Relaxed structures: LaSi2NbO8

Films of LaSi2NbO8 with (100) faces were cut to different thicknesses. Each has the bulk's composition, and bare surfaces. The in-plane lattice was held at the bulk's, and all atoms relaxed.

The (100) surface of LaSi2NbO8 (I-4m2), 3.5 Å film, relaxed in PBE (VASP):
12
Lattice="6.9462 0 0 0 6.031 0 0 0 15.7253" pbc="T T F"
O 3.473 5.097 6.557
O 0 5.713 6.66
Si 3.473 0.018 7.863
O 2.084 1.025 7.863
O 4.862 1.025 7.863
Nb 0 1.148 7.863
La 3.473 3.21 7.863
O 1.155 3.34 7.863
O 5.791 3.34 7.863
Si 0 4.474 7.863
O 0 5.713 9.066
O 3.473 5.097 9.168

The (100) surface of LaSi2NbO8 (I-4m2), 6.9 Å film, relaxed in PBE (VASP):
24
Lattice="6.9462 0 0 0 6.031 0 0 0 19.1977" pbc="T T F"
O 0 5.949 6.595
O 3.473 5.05 6.829
O 1.142 3.295 7.403
O 5.805 3.295 7.403
Si 0 4.521 7.528
Nb 0 1.436 7.876
La 3.473 3.064 7.922
Si 3.473 0.034 8.052
O 2.119 1.008 8.052
O 4.827 1.008 8.052
O 0 5.472 8.896
O 3.473 5.07 9.452
O 0 2.055 9.746
O 3.473 2.456 10.301
Si 0 3.05 11.146
O 1.354 4.024 11.146
O 5.592 4.024 11.146
La 0 0.048 11.276
Nb 3.473 4.452 11.322
Si 3.473 1.505 11.669
O 2.331 0.279 11.795
O 4.615 0.279 11.795
O 0 2.034 12.368
O 3.473 2.933 12.602

The (100) surface of LaSi2NbO8 (I-4m2), 10.4 Å film, relaxed in PBE (VASP):
36
Lattice="6.9462 0 0 0 6.031 0 0 0 22.6702" pbc="T T F"
O 0 5.971 6.689
O 3.473 5.162 6.791
O 1.135 3.31 7.494
O 5.811 3.31 7.494
Si 0 4.527 7.604
La 3.473 3.111 7.781
Nb 0 1.417 8.009
Si 3.473 0.064 8.087
O 2.103 1.035 8.116
O 4.843 1.035 8.116
O 0 5.458 8.974
O 3.473 5.033 9.388
O 0 1.995 9.957
O 3.473 2.665 10.159
O 2.291 0.367 11.335
O 4.655 0.367 11.335
Si 3.473 1.505 11.335
Si 0 2.955 11.335
O 1.348 3.897 11.335
O 5.599 3.897 11.335
Nb 3.473 4.478 11.335
La 0 5.92 11.335
O 3.473 2.665 12.511
O 0 1.995 12.713
O 3.473 5.033 13.283
O 0 5.458 13.696
Si 3.473 0.064 14.583
O 2.103 1.035 14.554
O 4.843 1.035 14.554
Nb 0 1.417 14.662
La 3.473 3.111 14.889
Si 0 4.527 15.066
O 1.135 3.31 15.176
O 5.811 3.31 15.176
O 3.473 5.162 15.879
O 0 5.971 15.981
